Relaxed structures: Ga2S3

In Ga2S3, one Ga atom in 16 was replaced by Co or Ge. All runs used one cell of 40 atoms, in which the atoms and the lattice relaxed.

Ga2S3 (I41md), relaxed in PBEsol:
{"group": "I4_1md", "cell": {"a": 6.734, "c": 10.595}, "sites": [["Ga", "8b", 0, 0.2335, 0.7498], ["S", "4a", 0, 0, 0.3763], ["S", "8b", 0, 0.2485, 0.9655]]}

Ga2S3 (I41md), relaxed in r2SCAN+rVV10:
{"group": "I4_1md", "cell": {"a": 6.737, "c": 10.523}, "sites": [["Ga", "8b", 0, 0.2333, 0.7496], ["S", "4a", 0, 0, 0.3755], ["S", "8b", 0, 0.2494, 0.9661]]}

Co substituting for Ga in Ga2S3 (I41md), 1 in 16, spin-polarized, relaxed in HSE06:
40
Lattice="6.7631 -6.828 -0.009 -6.7631 -6.828 -0.009 0 -6.8422 -10.7543" pbc="T T T"
Ga 0 -15.239 -10.725
Ga 0 -12.08 -10.741
Ga 0 -8.487 -10.75
S -3.38 -10.239 -9.355
S 3.38 -10.239 -9.355
S 0 -18.749 -8.498
S 0 -11.94 -8.457
S 0 -8.566 -8.467
S 0 -15.379 -8.445
Ga -1.559 -17.106 -8.085
Ga 1.559 -17.106 -8.085
Ga -1.58 -10.251 -8.064
Ga 1.58 -10.251 -8.064
S -3.391 -13.659 -6.659
S 3.391 -13.659 -6.659
S -1.7 -10.252 -5.775
S 1.7 -10.252 -5.775
S -5.052 -10.241 -5.775
S 5.052 -10.241 -5.775
Ga -3.389 -11.835 -5.386
Ga 3.389 -11.835 -5.386
Ga -3.377 -8.661 -5.385
Ga 3.377 -8.661 -5.385
S 0 -13.705 -4.054
S 0 -6.794 -3.975
S -3.361 -11.981 -3.093
S 3.361 -11.981 -3.093
S -3.371 -8.524 -3.086
S 3.371 -8.524 -3.086
Ga -4.971 -6.853 -2.738
Ga 4.971 -6.853 -2.738
Ga -1.807 -6.825 -2.688
Ga 1.807 -6.825 -2.688
S 0 -10.21 -1.257
S 0 -3.442 -1.292
S -5.165 -6.817 -0.445
S -1.689 -6.821 -0.393
S 1.689 -6.821 -0.393
S 5.165 -6.817 -0.445
Co 0 -12.07 -0.048

Co substituting for Ga in Ga2S3 (I41md), 1 in 16, spin-polarized, relaxed in PBEsol:
40
Lattice="6.6937 -6.746 0.0125 -6.6937 -6.746 0.0125 0 -6.7265 -10.5615" pbc="T T T"
Ga 0 -15.05 -10.513
Ga 0 -11.913 -10.522
Ga 0 -8.341 -10.548
S -3.323 -10.082 -9.236
S 3.323 -10.082 -9.236
S 0 -18.509 -8.401
S 0 -8.389 -8.263
S 0 -15.153 -8.232
S 0 -11.796 -8.244
Ga -1.565 -16.874 -7.93
Ga 1.565 -16.874 -7.93
Ga -1.562 -10.089 -7.895
Ga 1.562 -10.089 -7.895
S -3.33 -13.497 -6.558
S 3.33 -13.497 -6.558
S -5.038 -10.133 -5.646
S -1.659 -10.105 -5.612
S 1.659 -10.105 -5.612
S 5.038 -10.133 -5.646
Ga -3.346 -11.691 -5.264
Ga 3.346 -11.691 -5.264
Ga -3.368 -8.547 -5.262
Ga 3.368 -8.547 -5.262
S 0 -13.506 -4.006
S 0 -6.744 -3.931
S -3.343 -11.79 -2.977
S 3.343 -11.79 -2.977
S -3.37 -8.436 -2.971
S 3.37 -8.436 -2.971
Ga -4.938 -6.727 -2.665
Ga 4.938 -6.727 -2.665
Ga -1.791 -6.747 -2.621
Ga 1.791 -6.747 -2.621
S 0 -3.409 -1.292
S 0 -10.153 -1.219
S -5.143 -6.644 -0.377
S 5.143 -6.644 -0.377
S -1.703 -6.755 -0.333
S 1.703 -6.755 -0.333
Co 0 -11.929 -0.039

Co substituting for Ga in Ga2S3 (I41md), 1 in 16, spin-polarized, relaxed in r2SCAN:
40
Lattice="6.7428 -6.795 0.0027 -6.7428 -6.795 0.0027 0 -6.7908 -10.6358" pbc="T T T"
Ga 0 -15.162 -10.598
Ga 0 -12.006 -10.612
Ga 0 -8.412 -10.624
S -3.36 -10.172 -9.273
S 3.36 -10.172 -9.273
S 0 -18.651 -8.426
S 0 -15.286 -8.321
S 0 -11.877 -8.334
S 0 -8.491 -8.344
Ga -1.561 -17.01 -7.992
Ga 1.561 -17.01 -7.992
Ga -1.573 -10.181 -7.965
Ga 1.573 -10.181 -7.965
S -3.368 -13.592 -6.593
S 3.368 -13.592 -6.593
S -5.052 -10.198 -5.698
S -1.688 -10.189 -5.681
S 1.688 -10.189 -5.681
S 5.052 -10.198 -5.698
Ga -3.376 -11.774 -5.315
Ga 3.376 -11.774 -5.315
Ga -3.38 -8.614 -5.315
Ga 3.38 -8.614 -5.315
S 0 -13.617 -4.009
S 0 -6.775 -3.944
S -3.361 -11.902 -3.028
S 3.361 -11.902 -3.028
S -3.377 -8.485 -3.023
S 3.377 -8.485 -3.023
Ga -4.961 -6.796 -2.692
Ga -1.804 -6.793 -2.652
Ga 1.804 -6.793 -2.652
Ga 4.961 -6.796 -2.692
S 0 -3.42 -1.285
S 0 -10.199 -1.23
S -1.692 -6.795 -0.364
S 1.692 -6.795 -0.364
S -5.156 -6.741 -0.403
S 5.156 -6.741 -0.403
Co 0 -12.027 -0.052

Co substituting for Ga in Ga2S3 (I41md), 1 in 16, spin-polarized, relaxed in r2SCAN+rVV10 (doubtful):
40
Lattice="6.7308 -6.7295 0.0107 -6.7308 -6.7295 0.0107 0 -6.7128 -10.491" pbc="T T T"
Co 0 -18.567 -10.451
Ga 0 -14.981 -10.473
S -3.359 -10.092 -9.182
S 3.359 -10.092 -9.182
S 0 -18.52 -8.228
S 0 -15.14 -8.2
S 0 -11.769 -8.213
S 0 -8.388 -8.213
Ga -1.576 -16.832 -7.869
Ga 1.576 -16.832 -7.869
Ga -1.567 -10.074 -7.869
Ga 1.567 -10.074 -7.869
S -3.355 -13.463 -6.545
S 3.355 -13.463 -6.545
S -5.054 -10.106 -5.6
S -1.678 -10.086 -5.591
S 1.678 -10.086 -5.591
S 5.054 -10.106 -5.6
Ga -3.356 -11.666 -5.241
Ga 3.356 -11.666 -5.241
Ga -3.375 -8.524 -5.242
Ga 3.375 -8.524 -5.242
S 0 -13.473 -3.915
S 0 -6.724 -3.928
S -3.36 -11.766 -2.962
S 3.36 -11.766 -2.962
S -3.37 -8.413 -2.965
S 3.37 -8.413 -2.965
Ga -4.949 -6.722 -2.598
Ga -1.8 -6.724 -2.627
Ga 1.8 -6.724 -2.627
Ga 4.949 -6.722 -2.598
S 0 -3.35 -1.301
S 0 -10.122 -1.249
S -5.057 -6.689 -0.332
S -1.693 -6.723 -0.345
S 1.693 -6.723 -0.345
S 5.057 -6.689 -0.332
Ga 0 -5.142 0.002
Ga 0 -1.527 -0.007

Ge substituting for Ga in Ga2S3 (I41md), 1 in 16, spin-polarized, relaxed in HSE06:
40
Lattice="6.8009 -6.8589 -0.0099 -6.8009 -6.8589 -0.0099 0 -6.8739 -10.7082" pbc="T T T"
Ga 0 -15.216 -10.702
Ga 0 -8.489 -10.701
S -3.4 -10.291 -9.328
S 3.4 -10.291 -9.328
S 0 -18.837 -8.466
S 0 -15.459 -8.418
S 0 -11.978 -8.444
S 0 -8.617 -8.413
Ga -1.587 -17.147 -8.053
Ga 1.587 -17.147 -8.053
Ga -1.585 -10.302 -8.041
Ga 1.585 -10.302 -8.041
S -3.407 -13.748 -6.639
S 3.407 -13.748 -6.639
S -5.07 -10.314 -5.753
S -1.718 -10.321 -5.755
S 1.718 -10.321 -5.755
S 5.07 -10.314 -5.753
Ga -3.394 -11.918 -5.368
Ga 3.394 -11.918 -5.368
Ga -3.385 -8.719 -5.357
Ga 3.385 -8.719 -5.357
S 0 -6.806 -3.962
S 0 -13.766 -3.945
S -3.373 -12.067 -3.081
S 3.373 -12.067 -3.081
S -3.36 -8.582 -3.067
S 3.36 -8.582 -3.067
Ga -4.969 -6.934 -2.673
Ga -1.81 -6.861 -2.673
Ga 1.81 -6.861 -2.673
Ga 4.969 -6.934 -2.673
S 0 -10.068 -1.367
S 0 -3.402 -1.311
S -5.073 -6.959 -0.382
S 5.073 -6.959 -0.382
S -1.694 -6.776 -0.383
S 1.694 -6.776 -0.383
Ge 0 -12.09 -0.128
Ga 0 -5.206 -0.028

Ge substituting for Ga in Ga2S3 (I41md), 1 in 16, spin-polarized, relaxed in PBEsol:
40
Lattice="6.7349 -6.7861 -0.0107 -6.7349 -6.7861 -0.0107 0 -6.8025 -10.579" pbc="T T T"
Ga 0 -15.062 -10.58
Ga 0 -8.394 -10.568
S -3.369 -10.174 -9.257
S 3.369 -10.174 -9.257
S 0 -18.671 -8.331
S 0 -15.27 -8.299
S 0 -11.88 -8.325
S 0 -8.495 -8.286
Ga -1.573 -16.969 -7.956
Ga 1.573 -16.969 -7.956
Ga -1.573 -10.193 -7.947
Ga 1.573 -10.193 -7.947
S -3.379 -13.607 -6.602
S 3.379 -13.607 -6.602
S -5.05 -10.206 -5.66
S -1.673 -10.218 -5.665
S 1.673 -10.218 -5.665
S 5.05 -10.206 -5.66
Ga -3.364 -11.797 -5.307
Ga 3.364 -11.797 -5.307
Ga -3.351 -8.629 -5.292
Ga 3.351 -8.629 -5.292
S 0 -6.729 -3.958
S 0 -13.631 -3.941
S -3.341 -11.914 -3.025
S 3.341 -11.914 -3.025
S -3.326 -8.525 -3.005
S 3.326 -8.525 -3.005
Ga -4.923 -6.863 -2.644
Ga 4.923 -6.863 -2.644
Ga -1.789 -6.794 -2.643
Ga 1.789 -6.794 -2.643
S 0 -9.956 -1.41
S 0 -3.356 -1.336
S -4.997 -6.873 -0.356
S 4.997 -6.873 -0.356
S -1.706 -6.705 -0.357
S 1.706 -6.705 -0.357
Ge 0 -11.948 -0.129
Ga 0 -5.146 -0.033

Ge substituting for Ga in Ga2S3 (I41md), 1 in 16, spin-polarized, relaxed in r2SCAN:
40
Lattice="6.7814 -6.8401 -0.0068 -6.7814 -6.8401 -0.0068 0 -6.8505 -10.6132" pbc="T T T"
Ga 0 -15.172 -10.612
Ga 0 -8.463 -10.604
S -3.39 -10.26 -9.262
S 3.39 -10.26 -9.262
S 0 -18.797 -8.373
S 0 -11.953 -8.353
S 0 -15.408 -8.332
S 0 -8.581 -8.323
Ga -1.582 -17.1 -7.98
Ga 1.582 -17.1 -7.98
Ga -1.58 -10.272 -7.969
Ga 1.58 -10.272 -7.969
S -3.395 -13.707 -6.594
S 3.395 -13.707 -6.594
S -5.066 -10.284 -5.688
S -1.704 -10.289 -5.688
S 1.704 -10.289 -5.688
S 5.066 -10.284 -5.688
Ga -3.384 -11.881 -5.317
Ga 3.384 -11.881 -5.317
Ga -3.377 -8.693 -5.311
Ga 3.377 -8.693 -5.311
S 0 -13.724 -3.921
S 0 -6.78 -3.944
S -3.362 -12.021 -3.035
S 3.362 -12.021 -3.035
S -3.351 -8.565 -3.025
S 3.351 -8.565 -3.025
Ga -4.954 -6.913 -2.647
Ga 4.954 -6.913 -2.647
Ga -1.805 -6.839 -2.65
Ga 1.805 -6.839 -2.65
S 0 -10.029 -1.389
S 0 -3.395 -1.315
S -5.051 -6.942 -0.359
S 5.051 -6.942 -0.359
S -1.698 -6.759 -0.364
S 1.698 -6.759 -0.364
Ge 0 -12.053 -0.129
Ga 0 -5.194 -0.026

Ge substituting for Ga in Ga2S3 (I41md), 1 in 16, spin-polarized, relaxed in r2SCAN+rVV10:
40
Lattice="6.7404 -6.7976 -0.001 -6.7404 -6.7976 -0.001 0 -6.799 -10.4735" pbc="T T T"
Ga 0 -15.068 -10.469
Ga 0 -8.4 -10.457
S -3.367 -10.188 -9.174
S 3.367 -10.188 -9.174
S 0 -18.689 -8.253
S 0 -15.295 -8.196
S 0 -11.884 -8.218
S 0 -8.507 -8.182
Ga -1.575 -16.99 -7.873
Ga 1.575 -16.99 -7.873
Ga -1.572 -10.201 -7.859
Ga 1.572 -10.201 -7.859
S -3.369 -13.623 -6.533
S 3.369 -13.623 -6.533
S -5.049 -10.223 -5.593
S -1.682 -10.221 -5.586
S 1.682 -10.221 -5.586
S 5.049 -10.223 -5.593
Ga -3.362 -11.809 -5.242
Ga 3.362 -11.809 -5.242
Ga -3.362 -8.637 -5.237
Ga 3.362 -8.637 -5.237
S 0 -13.632 -3.886
S 0 -6.732 -3.925
S -3.344 -11.931 -2.966
S 3.344 -11.931 -2.966
S -3.332 -8.524 -2.958
S 3.332 -8.524 -2.958
Ga -4.924 -6.866 -2.603
Ga 4.924 -6.866 -2.603
Ga -1.791 -6.798 -2.612
Ga 1.791 -6.798 -2.612
S 0 -9.948 -1.416
S 0 -3.367 -1.328
S -5.01 -6.892 -0.32
S 5.01 -6.892 -0.32
S -1.701 -6.712 -0.334
S 1.701 -6.712 -0.334
Ge 0 -11.977 -0.135
Ga 0 -5.156 -0.025
